Computed properties of InAg2AuO2 (P21/m)

This crystal was built from InCu3O2 (Pmma; itself made from Cu2O by substitution) by replacing Cu by Au, then replacing 66.7% of the Au by Ag in an ordered pattern.

How was it computed?
Our DFT code relaxed the cell in PBE, with our DFT code's soft PAW datasets, plane waves to 420 eV, Gaussian smearing of 0.1 eV. A copy was also relaxed with the machine-learned potential SevenNet-0 and r2SCAN (our DFT code).

Computing times, on virtual CPUs of a shared Intel Xeon (Granite Rapids) server
Method | k-points | One run
PBE (our DFT code) | 4×5×7 | 2.7 min on 1 CPU
r2SCAN (our DFT code) | 4×5×7 | 1.8 min on 2 CPUs
SevenNet-0 | n/a | under 1 s on 1 CPU
One run is the wall time to compute the 12-atom cell from scratch, at fixed geometry with those k-points, plus any analysis of its bands, orbitals and charges, which differs between methods.

A machine-learned potential finds that this structure, once disturbed, distorts and gains at least 46 meV per atom. The density of states is a broadened average over interpolated bands, and can be 20% or more from the value at the Fermi level itself.

Where are the atoms?
Monoclinic, P21/m (No. 11), with a = 4.844 Å, b = 7.911 Å, c = 6.310 Å, β = 93.0°
O 2e (0.836, 1/4, 0.019), 2e (0.284, 1/4, 0.511)
Ag 2e (0.552, 1/4, 0.264), 2a (0, 0, 0)
Au 2e (0.441, 3/4, 0.237)
In 2c (0, 0, 1/2)

What does the calculation predict?
Property | Method and value
Formation energy (eV/atom) | PBE gives −0.177, SevenNet-0 gives −0.269, r2SCAN gives −0.218
Volume per atom (Å³) | PBE gives 20.12, SevenNet-0 gives 18.43, r2SCAN gives 18.99
Bulk modulus (GPa) | SevenNet-0 gives 46
Density of states within 0.4 eV of E_F (states/eV per atom) | PBE gives 0.14, r2SCAN gives 0.12

It has no band gap in PBE. Local-orbital LDA in the program SIESTA has no result, as it relaxes the crystal to another structure.

What is known of its stability?
At 0 K, SevenNet-0 finds a vibration that is very soft or unstable.